Relaxed structures: Sc4Ge2O

In Sc4Ge2O, one Ge atom in 10 was replaced by In, Sn or Bi. All runs used one cell of 35 atoms, in which the atoms and the lattice relaxed.

In substituting for Ge in Sc4Ge2O (I4/mmm), 1 in 10, relaxed in r2SCAN:
{"group": "I4", "cell": {"a": 9.303, "c": 14.82}, "sites": [["Ge", "2a", 0, 0, 0.4376], ["Ge", "8c", 0.1003, 0.6988, 0.9387], ["Ge", "8c", 0.1009, 0.7024, 0.6617], ["In", "2a", 0, 0, 0.1562], ["O", "2a", 0, 0, 0.8074], ["O", "8c", 0.0998, 0.6994, 0.3015], ["Sc", "2a", 0, 0, 0.625], ["Sc", "2a", 0, 0, 0.9647], ["Sc", "4b", 0, 0.5, 0.3012], ["Sc", "8c", 0.0976, 0.2015, 0.8002], ["Sc", "8c", 0.0996, 0.7012, 0.4724], ["Sc", "8c", 0.1021, 0.2028, 0.3005], ["Sc", "8c", 0.1026, 0.6885, 0.1266]]}

In substituting for Ge in Sc4Ge2O (I4/mmm), 1 in 10, relaxed in PBEsol:
{"group": "I4", "cell": {"a": 9.249, "c": 14.591}, "sites": [["Ge", "2a", 0, 0, 0.8389], ["Ge", "8c", 0.0998, 0.6998, 0.3391], ["Ge", "8c", 0.1019, 0.7014, 0.0612], ["In", "2a", 0, 0, 0.5561], ["O", "2a", 0, 0, 0.2023], ["O", "8c", 0.0998, 0.6996, 0.7005], ["Sc", "2a", 0, 0, 0.0289], ["Sc", "2a", 0, 0, 0.3627], ["Sc", "4b", 0, 0.5, 0.2011], ["Sc", "8c", 0.0986, 0.2011, 0.1999], ["Sc", "8c", 0.1001, 0.701, 0.871], ["Sc", "8c", 0.1018, 0.2027, 0.7014], ["Sc", "8c", 0.103, 0.6888, 0.5291]]}

In substituting for Ge in Sc4Ge2O (I4/mmm), 1 in 10, relaxed in HSE06:
{"group": "I4", "cell": {"a": 9.26, "c": 14.99}, "sites": [["Ge", "2a", 0, 0, 0.4335], ["Ge", "8c", 0.1001, 0.7065, 0.6632], ["Ge", "8c", 0.1022, 0.6962, 0.9383], ["In", "2a", 0, 0, 0.156], ["O", "2a", 0, 0, 0.8203], ["O", "8c", 0.0999, 0.6988, 0.2979], ["Sc", "2a", 0, 0, 0.6182], ["Sc", "2a", 0, 0, 0.967], ["Sc", "4b", 0, 0.5, 0.3013], ["Sc", "8c", 0.0964, 0.2015, 0.8017], ["Sc", "8c", 0.099, 0.6998, 0.4747], ["Sc", "8c", 0.1023, 0.6849, 0.1259], ["Sc", "8c", 0.1032, 0.2036, 0.299]]}

Sn substituting for Ge in Sc4Ge2O (I4/mmm), 1 in 10, relaxed in r2SCAN:
{"group": "I4", "cell": {"a": 9.295, "c": 14.843}, "sites": [["Ge", "2a", 0, 0, 0.8383], ["Ge", "8c", 0.1002, 0.6997, 0.3386], ["Ge", "8c", 0.1012, 0.7016, 0.0618], ["O", "2a", 0, 0, 0.2039], ["O", "8c", 0.0998, 0.6995, 0.7022], ["Sc", "2a", 0, 0, 0.0256], ["Sc", "2a", 0, 0, 0.3638], ["Sc", "4b", 0, 0.5, 0.2011], ["Sc", "8c", 0.0979, 0.2014, 0.1997], ["Sc", "8c", 0.0997, 0.7, 0.8729], ["Sc", "8c", 0.1017, 0.2022, 0.7016], ["Sc", "8c", 0.1022, 0.6881, 0.5259], ["Sn", "2a", 0, 0, 0.5558]]}

Sn substituting for Ge in Sc4Ge2O (I4/mmm), 1 in 10, relaxed in PBEsol:
{"group": "I4", "cell": {"a": 9.244, "c": 14.606}, "sites": [["Ge", "2a", 0, 0, 0.8391], ["Ge", "8c", 0.0998, 0.7001, 0.339], ["Ge", "8c", 0.1016, 0.7009, 0.0614], ["O", "2a", 0, 0, 0.2007], ["O", "8c", 0.0998, 0.6996, 0.7013], ["Sc", "2a", 0, 0, 0.0286], ["Sc", "2a", 0, 0, 0.3621], ["Sc", "4b", 0, 0.5, 0.2011], ["Sc", "8c", 0.0987, 0.201, 0.1995], ["Sc", "8c", 0.1002, 0.7, 0.8715], ["Sc", "8c", 0.1014, 0.202, 0.7021], ["Sc", "8c", 0.1024, 0.6894, 0.5283], ["Sn", "2a", 0, 0, 0.5554]]}

Sn substituting for Ge in Sc4Ge2O (I4/mmm), 1 in 10, relaxed in HSE06:
{"group": "I4", "cell": {"a": 9.251, "c": 15.006}, "sites": [["Ge", "2a", 0, 0, 0.8339], ["Ge", "8c", 0.1007, 0.7058, 0.0629], ["Ge", "8c", 0.102, 0.6975, 0.3385], ["O", "2a", 0, 0, 0.2169], ["O", "8c", 0.0996, 0.6989, 0.6984], ["Sc", "2a", 0, 0, 0.0185], ["Sc", "2a", 0, 0, 0.3659], ["Sc", "4b", 0, 0.5, 0.2013], ["Sc", "8c", 0.096, 0.2019, 0.2008], ["Sc", "8c", 0.0994, 0.6979, 0.8751], ["Sc", "8c", 0.1018, 0.6842, 0.5253], ["Sc", "8c", 0.1034, 0.2038, 0.7004], ["Sn", "2a", 0, 0, 0.5563]]}

Bi substituting for Ge in Sc4Ge2O (I4/mmm), 1 in 10, relaxed in r2SCAN:
{"group": "I4", "cell": {"a": 9.293, "c": 14.905}, "sites": [["Bi", "2a", 0, 0, 0.1539], ["Ge", "2a", 0, 0, 0.4382], ["Ge", "8c", 0.1003, 0.7003, 0.9386], ["Ge", "8c", 0.1031, 0.7021, 0.6622], ["O", "2a", 0, 0, 0.8028], ["O", "8c", 0.0993, 0.6996, 0.301], ["Sc", "2a", 0, 0, 0.6251], ["Sc", "2a", 0, 0, 0.9609], ["Sc", "4b", 0, 0.5, 0.3014], ["Sc", "8c", 0.0973, 0.2019, 0.7993], ["Sc", "8c", 0.1002, 0.6989, 0.474], ["Sc", "8c", 0.1026, 0.2031, 0.3036], ["Sc", "8c", 0.1032, 0.6804, 0.1253]]}

Bi substituting for Ge in Sc4Ge2O (I4/mmm), 1 in 10, relaxed in PBEsol:
{"group": "I4", "cell": {"a": 9.246, "c": 14.652}, "sites": [["Bi", "2a", 0, 0, 0.153], ["Ge", "2a", 0, 0, 0.4391], ["Ge", "8c", 0.0998, 0.7007, 0.9389], ["Ge", "8c", 0.1033, 0.7012, 0.6618], ["O", "2a", 0, 0, 0.7993], ["O", "8c", 0.0994, 0.6997, 0.3006], ["Sc", "2a", 0, 0, 0.6284], ["Sc", "2a", 0, 0, 0.959], ["Sc", "4b", 0, 0.5, 0.3017], ["Sc", "8c", 0.0985, 0.2013, 0.7992], ["Sc", "8c", 0.1007, 0.6994, 0.4725], ["Sc", "8c", 0.1019, 0.2025, 0.3038], ["Sc", "8c", 0.1036, 0.6827, 0.1277]]}

Bi substituting for Ge in Sc4Ge2O (I4/mmm), 1 in 10, relaxed in HSE06:
{"group": "I4", "cell": {"a": 9.253, "c": 15.047}, "sites": [["Bi", "2a", 0, 0, 0.5545], ["Ge", "2a", 0, 0, 0.8362], ["Ge", "8c", 0.1009, 0.6998, 0.338], ["Ge", "8c", 0.1033, 0.7045, 0.0631], ["O", "2a", 0, 0, 0.2091], ["O", "8c", 0.099, 0.6994, 0.7001], ["Sc", "2a", 0, 0, 0.0215], ["Sc", "2a", 0, 0, 0.3622], ["Sc", "4b", 0, 0.5, 0.2011], ["Sc", "8c", 0.0956, 0.2025, 0.1998], ["Sc", "8c", 0.0996, 0.6967, 0.8754], ["Sc", "8c", 0.1018, 0.6773, 0.5238], ["Sc", "8c", 0.1035, 0.2035, 0.7032]]}
